Relaxed structures: Y5Pt4

In Y5Pt4, a fraction x of the Y atoms was replaced by Sr. Every composition used one cell of 9 atoms with 5 of these sites, and the atoms and the lattice relaxed.

Y5Pt4 (C2/m), relaxed in PBEsol (GPAW):
{"group": "C2/m", "cell": {"a": 10.375, "b": 3.722, "c": 11.251, "beta": 105.44}, "sites": [["Pt", "4i", 0.0033, 0.5, 0.8105], ["Pt", "4i", 0.1161, 0.5, 0.6029], ["Y", "2a", 0, 0, 0], ["Y", "4i", 0.109, 0, 0.3968], ["Y", "4i", 0.221, 0, 0.8007]]}

SrY4Pt4 (C2/m), relaxed in PBEsol (GPAW):
{"group": "C2/m", "cell": {"a": 10.223, "b": 3.753, "c": 11.964, "beta": 103.71}, "sites": [["Pt", "4i", 0.0089, 0.5, 0.2121], ["Pt", "4i", 0.1131, 0.5, 0.5961], ["Sr", "2a", 0, 0, 0], ["Y", "4i", 0.1114, 0, 0.4029], ["Y", "4i", 0.2092, 0, 0.7783]]}

Sr3Y2Pt4 (C2/m), relaxed in PBEsol (GPAW):
{"group": "C2/m", "cell": {"a": 10.53, "b": 3.923, "c": 12.019, "beta": 105.61}, "sites": [["Pt", "4i", 0.0043, 0.5, 0.1991], ["Pt", "4i", 0.1025, 0.5, 0.6101], ["Sr", "2a", 0, 0, 0], ["Sr", "4i", 0.1196, 0, 0.4016], ["Y", "4i", 0.2048, 0, 0.7811]]}

Sr4YPt4 (C2/m), relaxed in PBEsol (GPAW):
{"group": "C2/m", "cell": {"a": 11.406, "b": 4.222, "c": 10.546, "beta": 109.59}, "sites": [["Pt", "4i", 0.0357, 0.5, 0.8414], ["Pt", "4i", 0.1023, 0.5, 0.6157], ["Sr", "4i", 0.1078, 0, 0.3955], ["Sr", "4i", 0.238, 0, 0.8221], ["Y", "2a", 0, 0, 0]]}
